Relaxed structures: Mo5Cr4

One point defect at a time was put into Mo5Cr4: Cr vacancy; Mo vacancy (8-fold site). The perfect cell has 27 atoms. Its lattice was held, and the atoms relaxed.

Mo5Cr4 (I4/mmm), relaxed in PBEsol:
{"group": "I4/mmm", "cell": {"a": 9.01, "c": 3.02}, "sites": [["Cr", "8i", 0, 0.3437, 0], ["Mo", "2a", 0, 0, 0], ["Mo", "8h", 0.169, 0.169, 0.5]]}

A neutral Cr vacancy in Mo5Cr4 (I4/mmm), 27-atom cell, relaxed in r2SCAN:
{"group": "Imm2", "cell": {"a": 9.068, "b": 9.115, "c": 9.068}, "sites": [["Cr", "2b", 0, 0.5, 0.6509], ["Cr", "4c", 0.1563, 0, 0.5002], ["Cr", "4d", 0, 0.1649, 0.344], ["Cr", "4d", 0, 0.167, 0.6554], ["Cr", "8e", 0.1556, 0.3288, 0.502], ["Mo", "2b", 0, 0.5, 0.9981], ["Mo", "4c", 0.1702, 0, 0.1677], ["Mo", "4c", 0.1703, 0, 0.8321], ["Mo", "4d", 0, 0.1673, 0.0004], ["Mo", "8e", 0.1689, 0.3331, 0.1692], ["Mo", "8e", 0.1699, 0.3327, 0.8308]]}

A neutral Cr vacancy in Mo5Cr4 (I4/mmm), 27-atom cell, relaxed in PBEsol:
{"group": "Imm2", "cell": {"a": 9.01, "b": 9.059, "c": 9.01}, "sites": [["Cr", "2a", 0, 0, 0.651], ["Cr", "4c", 0.1565, 0.5, 0.5002], ["Cr", "4d", 0, 0.333, 0.6556], ["Cr", "4d", 0, 0.335, 0.3434], ["Cr", "8e", 0.1558, 0.1706, 0.5018], ["Mo", "2a", 0, 0, 0.9983], ["Mo", "4c", 0.1702, 0.5, 0.1675], ["Mo", "4c", 0.1702, 0.5, 0.8319], ["Mo", "4d", 0, 0.3327, 0.0004], ["Mo", "8e", 0.1685, 0.1667, 0.1695], ["Mo", "8e", 0.1698, 0.1672, 0.831]]}

A neutral Mo vacancy (8-fold site) in Mo5Cr4 (I4/mmm), 27-atom cell, relaxed in r2SCAN:
{"group": "I4/mmm", "cell": {"a": 9.068, "c": 9.115}, "sites": [["Cr", "8i", 0, 0.3442, 0], ["Cr", "16n", 0, 0.3431, 0.332], ["Mo", "4e", 0, 0, 0.3305], ["Mo", "8h", 0.1701, 0.1701, 0.5], ["Mo", "16m", 0.1681, 0.1681, 0.1646]]}

A neutral Mo vacancy (8-fold site) in Mo5Cr4 (I4/mmm), 27-atom cell, relaxed in PBEsol:
{"group": "I4/mmm", "cell": {"a": 9.01, "c": 9.059}, "sites": [["Cr", "8i", 0, 0.3436, 0], ["Cr", "16n", 0, 0.3429, 0.332], ["Mo", "4e", 0, 0, 0.3305], ["Mo", "8h", 0.1699, 0.1699, 0.5], ["Mo", "16m", 0.1677, 0.1677, 0.1642]]}
